Relaxed structures: Ru7RhNi2

In Ru7RhNi2, every Ru atom was replaced by Fe, Mo or Ir. Each began in the structure of Ru7RhNi2, and the atoms and the lattice relaxed within its symmetry.

Ru7RhNi2 (P3m1), relaxed in PBEsol:
{"group": "P3m1", "cell": {"a": 2.669, "c": 20.84}, "sites": [["Ni", "1c", "2/3", "1/3", 0.0545], ["Ni", "1c", "2/3", "1/3", 0.2457], ["Rh", "1a", 0, 0, 0.7527], ["Ru", "1a", 0, 0, 0.15], ["Ru", "1a", 0, 0, 0.3438], ["Ru", "1a", 0, 0, 0.5469], ["Ru", "1a", 0, 0, 0.9563], ["Ru", "1c", "2/3", "1/3", 0.4446], ["Ru", "1c", "2/3", "1/3", 0.6484], ["Ru", "1c", "2/3", "1/3", 0.8571]]}

Ru7RhNi2 (P3m1), relaxed in HSE06:
{"group": "P3m1", "cell": {"a": 2.667, "c": 20.76}, "sites": [["Ni", "1c", "2/3", "1/3", 0.0551], ["Ni", "1c", "2/3", "1/3", 0.2454], ["Rh", "1a", 0, 0, 0.7523], ["Ru", "1a", 0, 0, 0.1503], ["Ru", "1a", 0, 0, 0.3445], ["Ru", "1a", 0, 0, 0.5469], ["Ru", "1a", 0, 0, 0.9557], ["Ru", "1c", "2/3", "1/3", 0.4447], ["Ru", "1c", "2/3", "1/3", 0.6478], ["Ru", "1c", "2/3", "1/3", 0.8574]]}

Mo7RhNi2 (P3m1), unstable to distortion according to a learned potential, relaxed in HSE06:
{"group": "P3m1", "cell": {"a": 2.704, "c": 22.716}, "sites": [["Mo", "1a", 0, 0, 0.1469], ["Mo", "1a", 0, 0, 0.3326], ["Mo", "1a", 0, 0, 0.5514], ["Mo", "1a", 0, 0, 0.9617], ["Mo", "1c", "2/3", "1/3", 0.442], ["Mo", "1c", "2/3", "1/3", 0.6599], ["Mo", "1c", "2/3", "1/3", 0.854], ["Ni", "1c", "2/3", "1/3", 0.054], ["Ni", "1c", "2/3", "1/3", 0.2397], ["Rh", "1a", 0, 0, 0.7577]]}

Ir7RhNi2 (P3m1), relaxed in HSE06:
{"group": "P3m1", "cell": {"a": 2.697, "c": 21.224}, "sites": [["Ir", "1a", 0, 0, 0.1497], ["Ir", "1a", 0, 0, 0.3398], ["Ir", "1a", 0, 0, 0.547], ["Ir", "1a", 0, 0, 0.9596], ["Ir", "1c", "2/3", "1/3", 0.442], ["Ir", "1c", "2/3", "1/3", 0.6501], ["Ir", "1c", "2/3", "1/3", 0.858], ["Ni", "1c", "2/3", "1/3", 0.056], ["Ni", "1c", "2/3", "1/3", 0.244], ["Rh", "1a", 0, 0, 0.7537]]}

Mo7RhNi2 (P3m1), held on the lattice of Ru7RhNi2, relaxed in PBEsol:
{"group": "P3m1", "cell": {"a": 2.669, "c": 20.84}, "sites": [["Mo", "1a", 0, 0, 0.1489], ["Mo", "1a", 0, 0, 0.3339], ["Mo", "1a", 0, 0, 0.5478], ["Mo", "1a", 0, 0, 0.9637], ["Mo", "1c", "2/3", "1/3", 0.4413], ["Mo", "1c", "2/3", "1/3", 0.6556], ["Mo", "1c", "2/3", "1/3", 0.8555], ["Ni", "1c", "2/3", "1/3", 0.0565], ["Ni", "1c", "2/3", "1/3", 0.2411], ["Rh", "1a", 0, 0, 0.7558]]}

Mo7RhNi2 (P3m1), held on the lattice of Ru7RhNi2, relaxed in HSE06:
{"group": "P3m1", "cell": {"a": 2.667, "c": 20.761}, "sites": [["Mo", "1a", 0, 0, 0.1484], ["Mo", "1a", 0, 0, 0.3324], ["Mo", "1a", 0, 0, 0.5486], ["Mo", "1a", 0, 0, 0.9643], ["Mo", "1c", "2/3", "1/3", 0.4408], ["Mo", "1c", "2/3", "1/3", 0.6569], ["Mo", "1c", "2/3", "1/3", 0.8555], ["Ni", "1c", "2/3", "1/3", 0.0568], ["Ni", "1c", "2/3", "1/3", 0.2396], ["Rh", "1a", 0, 0, 0.7567]]}
